Relaxed structures: Ni3Sn

In Ni3Sn, one Sn atom in 8 was replaced by Al or Pb. All runs used one cell of 32 atoms, in which the atoms and the lattice relaxed.

Ni3Sn (Pm-3m), relaxed in BEEF-vdW (VASP):
{"group": "Pm-3m", "cell": {"a": 3.751}, "sites": [["Ni", "3c", 0, 0.5, 0.5], ["Sn", "1a", 0, 0, 0]]}

Al substituting for Sn in Ni3Sn (Pm-3m), 1 in 8, relaxed in r2SCAN (VASP):
{"group": "Pm-3m", "cell": {"a": 7.344}, "sites": [["Al", "1a", 0, 0, 0], ["Ni", "12i", 0, 0.2445, 0.2445], ["Ni", "12j", 0.2493, 0.2493, 0.5], ["Sn", "1b", 0.5, 0.5, 0.5], ["Sn", "3c", 0, 0.5, 0.5], ["Sn", "3d", 0, 0, 0.5]]}

Al substituting for Sn in Ni3Sn (Pm-3m), 1 in 8, relaxed in PBEsol (VASP):
{"group": "Pm-3m", "cell": {"a": 7.319}, "sites": [["Al", "1a", 0, 0, 0], ["Ni", "12i", 0, 0.2448, 0.2448], ["Ni", "12j", 0.2494, 0.2494, 0.5], ["Sn", "1b", 0.5, 0.5, 0.5], ["Sn", "3c", 0, 0.5, 0.5], ["Sn", "3d", 0, 0, 0.5]]}

Al substituting for Sn in Ni3Sn (Pm-3m), 1 in 8, relaxed in BEEF-vdW (VASP):
{"group": "Pm-3m", "cell": {"a": 7.462}, "sites": [["Al", "1a", 0, 0, 0], ["Ni", "12i", 0, 0.2444, 0.2444], ["Ni", "12j", 0.2493, 0.2493, 0.5], ["Sn", "1b", 0.5, 0.5, 0.5], ["Sn", "3c", 0, 0.5, 0.5], ["Sn", "3d", 0, 0, 0.5]]}

Pb substituting for Sn in Ni3Sn (Pm-3m), 1 in 8, relaxed in r2SCAN (VASP):
{"group": "Pm-3m", "cell": {"a": 7.402}, "sites": [["Ni", "12i", 0, 0.253, 0.253], ["Ni", "12j", 0.2504, 0.2504, 0.5], ["Pb", "1a", 0, 0, 0], ["Sn", "1b", 0.5, 0.5, 0.5], ["Sn", "3c", 0, 0.5, 0.5], ["Sn", "3d", 0, 0, 0.5]]}

Pb substituting for Sn in Ni3Sn (Pm-3m), 1 in 8, relaxed in PBEsol (VASP):
{"group": "Pm-3m", "cell": {"a": 7.374}, "sites": [["Ni", "12i", 0, 0.2528, 0.2528], ["Ni", "12j", 0.2504, 0.2504, 0.5], ["Pb", "1a", 0, 0, 0], ["Sn", "1b", 0.5, 0.5, 0.5], ["Sn", "3c", 0, 0.5, 0.5], ["Sn", "3d", 0, 0, 0.5]]}

Pb substituting for Sn in Ni3Sn (Pm-3m), 1 in 8, relaxed in BEEF-vdW (VASP):
{"group": "Pm-3m", "cell": {"a": 7.524}, "sites": [["Ni", "12i", 0, 0.2532, 0.2532], ["Ni", "12j", 0.2504, 0.2504, 0.5], ["Pb", "1a", 0, 0, 0], ["Sn", "1b", 0.5, 0.5, 0.5], ["Sn", "3c", 0, 0.5, 0.5], ["Sn", "3d", 0, 0, 0.5]]}
